Relaxed structures: NiIBr

In a sheet of NiIBr, a fraction x of the Ni atoms was replaced by Fe. Every composition used one cell of 12 atoms with 4 of these sites, and the atoms and the in-plane lattice relaxed.

A sheet of NiIBr, spin-polarized, relaxed in PBEsol (GPAW):
12
Lattice="7.5119 0 0 -3.756 6.5055 0 0 0 15.9152" pbc="T T F"
Br 0 2.168 6.531
Br 3.756 2.168 6.531
Br -1.878 5.421 6.531
Br 1.878 5.421 6.531
Ni 0 0 7.867
Ni 3.756 0 7.867
Ni -1.878 3.253 7.867
Ni 1.878 3.253 7.867
I 1.878 1.084 9.396
I 5.634 1.084 9.396
I 0 4.337 9.396
I 3.756 4.337 9.396

A sheet of FeNi3I4Br4, spin-polarized, relaxed in PBEsol (GPAW):
12
Lattice="7.5548 0 0 -3.7774 6.5427 0 0 0 15.8611" pbc="T T F"
Br 0 2.226 6.471
Br 3.777 2.181 6.525
Br -1.85 5.43 6.471
Br 1.85 5.43 6.471
Fe 0 0 7.727
Ni 3.777 0.008 7.859
Ni 1.895 3.267 7.859
Ni 5.659 3.267 7.859
I 1.904 1.099 9.4
I 5.651 1.099 9.4
I 3.777 4.345 9.4
I 0 4.362 9.368

A sheet of FeNiI2Br2, spin-polarized, relaxed in PBEsol (GPAW):
12
Lattice="7.561 0 0 -3.7805 6.5879 0 0 0 15.8655" pbc="T T F"
Br -1.89 5.428 6.432
Br 1.89 5.428 6.432
Br 0 2.23 6.498
Br 3.78 2.23 6.498
Fe 0 0.017 7.762
Fe 3.78 0.017 7.762
Ni 1.89 3.287 7.881
Ni 5.671 3.287 7.881
I 1.89 1.122 9.444
I 5.671 1.122 9.444
I 0 4.386 9.399
I 3.78 4.386 9.399

A sheet of Fe3NiI4Br4, spin-polarized, relaxed in PBEsol (GPAW):
12
Lattice="7.5945 0 0 -3.7972 6.577 0 0 0 15.8699" pbc="T T F"
Br -1.899 5.481 6.396
Br 0.042 2.217 6.453
Br 3.755 2.217 6.453
Br 1.899 5.432 6.453
Fe 3.83 0.019 7.797
Fe 7.562 0.019 7.797
Fe 5.696 3.251 7.797
Ni 1.899 3.288 7.89
I 1.899 1.112 9.435
I 0.013 4.377 9.435
I 3.784 4.377 9.435
I 5.696 1.096 9.52

A sheet of FeIBr, spin-polarized, relaxed in PBEsol (GPAW):
12
Lattice="7.5835 0 0 -3.7917 6.5675 0 0 0 15.8743" pbc="T T F"
Br 0 2.189 6.405
Br 3.792 2.189 6.405
Br -1.896 5.473 6.405
Br 1.896 5.473 6.405
Fe 0 0 7.821
Fe 3.792 0 7.821
Fe -1.896 3.284 7.821
Fe 1.896 3.284 7.821
I 1.896 1.095 9.496
I 5.688 1.095 9.496
I 0 4.378 9.496
I 3.792 4.378 9.496
